Ga4AlBP6 (P3m1)

The starting structure is that of GaP (F-43m), with 1/6 of the Ga replaced by Al and 1/6 of the Ga replaced by B in one ordered arrangement.

r2SCAN: meta-GGA DFT (our DFT code), gave the structure
HSE06: hybrid DFT (VASP), at the r2SCAN geometry

Computing times, on virtual CPUs of a shared AMD EPYC server
Method | k-points | One run
r2SCAN (our DFT code) | 8×8×2 | 36 s on 1 CPU
r2SCAN+SOC (our DFT code) | 8×8×2 | 73 s on 2 CPUs
MGGAC (VASP) | 8×8×2 | not given
r2SCAN0 (VASP) | 5×5×1 | not given
HSE06 (VASP) | 5×5×1 | not given
One run is the wall time to compute the 12-atom cell from scratch, at fixed geometry with those k-points, plus any analysis of its bands, orbitals and charges, which differs between methods.

The formation energy's elemental references include orthorhombic P. For the thermal conductivity, force constants were fitted to randomly displaced supercells, with k-meshes of their own, for the phonons' Boltzmann equation with three-phonon, four-phonon and isotope scattering. The crystal is perfect, ordered and at its 0 K volume, and conduction and scattering by electrons are left out. With r2SCAN or PBEsol, half of about 90 measured crystals came within a fifth and nine in ten within a factor of 2, not counting the softest and most anharmonic, for which no value is given. A random alloy can conduct several times less than an ordered one, and tens of times less if its masses differ widely. A learned potential lacks long-range dipole forces, and is typically 10 to 25% from DFT.

The crystal is trigonal (P3m1). Its primitive cell in extended XYZ format, in Å:
12
Lattice="3.7618 0 0 -1.8809 3.2578 0 0 0 18.5056" pbc="T T T"
B 1.881 1.086 6.248
Al 0 2.172 12.232
P 0 0 2.454
P 0 2.172 5.639
P 1.881 1.086 8.207
P 0 0 11.391
P 0 2.172 14.594
P 1.881 1.086 17.78
Ga 0 0 0.104
Ga 0 2.172 3.283
Ga 0 0 9.042
Ga 1.881 1.086 15.432

Property | Method and value
Band gap (eV) | r2SCAN gives 0.95, HSE06 gives 1.50
Formation energy (eV/atom) | r2SCAN gives −0.420
Volume per atom (Å³) | r2SCAN gives 18.90
Mean lattice thermal conductivity at 300 K (W/(m K)) | r2SCAN gives 16.6

In r2SCAN the valence edge is mainly P p; the conduction edge is mainly B s and P s. r2SCAN0 typically makes a semiconductor's gap 0.7 eV too wide. The hybrid r2SCAN0 in the program VASP disagrees on the band gap, giving 2.29 eV. The machine-learned potential PET-MAD-S 1.6 disagrees on the mean lattice thermal conductivity at 300 K, giving 22.0 W/(m K).

At 0 K, r2SCAN finds no imaginary vibration at the zone centre.